Relaxed structures: BaSrZr2O6

Biaxial strain was applied to BaSrZr2O6 in the (0001) plane. Positive strain is tensile. Indices refer to the conventional cell of the ordered crystal (R3m). On the cubic axes of the simpler crystal in which Sr and Ba aren't told apart, (0001) is of the type {111}. The atoms and the rest of the lattice relaxed, so that the only stress is the imposed one.

BaSrZr2O6 (R3m), +0.75% biaxial strain in the (0001) plane, relaxed in PBEsol (VASP):
{"group": "R3m", "cell": {"a": 5.922, "c": 14.354}, "sites": [["Ba", "3a", 0, 0, 0.9998], ["O", "9b", 0.0024, 0.5012, 0.5049], ["O", "9b", 0.0065, 0.5033, 0.0069], ["Sr", "3a", 0, 0, 0.4914], ["Zr", "3a", 0, 0, 0.251], ["Zr", "3a", 0, 0, 0.7513]]}

BaSrZr2O6 (R3m), +1.5% biaxial strain in the (0001) plane, relaxed in PBEsol (VASP):
{"group": "R3m", "cell": {"a": 5.966, "c": 14.266}, "sites": [["Ba", "3a", 0, 0, 0.0002], ["O", "9b", 0.0021, 0.501, 0.5047], ["O", "9b", 0.0059, 0.503, 0.0066], ["Sr", "3a", 0, 0, 0.4924], ["Zr", "3a", 0, 0, 0.2511], ["Zr", "3a", 0, 0, 0.7514]]}

BaSrZr2O6 (R3m), +2.25% biaxial strain in the (0001) plane, relaxed in PBEsol (VASP):
{"group": "R3m", "cell": {"a": 6.01, "c": 14.182}, "sites": [["Ba", "3a", 0, 0, 0.0005], ["O", "9b", 0.0017, 0.5009, 0.5045], ["O", "9b", 0.0053, 0.5026, 0.0063], ["Sr", "3a", 0, 0, 0.4935], ["Zr", "3a", 0, 0, 0.2513], ["Zr", "3a", 0, 0, 0.7515]]}

BaSrZr2O6 (R3m), +2.25% biaxial strain in the (0001) plane, other dimensions held, relaxed in PBEsol (VASP):
{"group": "R3m", "cell": {"a": 6.01, "c": 14.445}, "sites": [["Ba", "3a", 0, 0, 0.9988], ["O", "9b", 0.0022, 0.5011, 0.5055], ["O", "9b", 0.0073, 0.5037, 0.008], ["Sr", "3a", 0, 0, 0.488], ["Zr", "3a", 0, 0, 0.2505], ["Zr", "3a", 0, 0, 0.7511]]}
